Relaxed structures: GaAlNSb

In GaAlNSb at 4 GPa, every Ga atom was replaced by B or In. Each began in the structure of GaAlNSb, and the atoms and the lattice relaxed at 4 GPa within its symmetry.

GaAlNSb (R3m), at 4 GPa, relaxed in PBEsol (VASP):
{"group": "R3m", "cell": {"a": 3.093, "c": 24.487}, "sites": [["Al", "3a", 0, 0, 0.4537], ["Ga", "3a", 0, 0, 0.0147], ["N", "3a", 0, 0, 0.3765], ["Sb", "3a", 0, 0, 0.905]]}

BAlNSb (R3m), at 4 GPa, relaxed in PBEsol (VASP):
{"group": "R3m", "cell": {"a": 2.785, "c": 23.357}, "sites": [["Al", "3a", 0, 0, 0.4538], ["B", "3a", 0, 0, 0.0184], ["N", "3a", 0, 0, 0.3657], ["Sb", "3a", 0, 0, 0.9121]]}

InAlNSb (R3m), at 4 GPa, relaxed in PBEsol (VASP):
{"group": "R3m", "cell": {"a": 3.792, "c": 19.541}, "sites": [["Al", "3a", 0, 0, 0.4746], ["In", "3a", 0, 0, 0.0189], ["N", "3a", 0, 0, 0.3802], ["Sb", "3a", 0, 0, 0.8763]]}
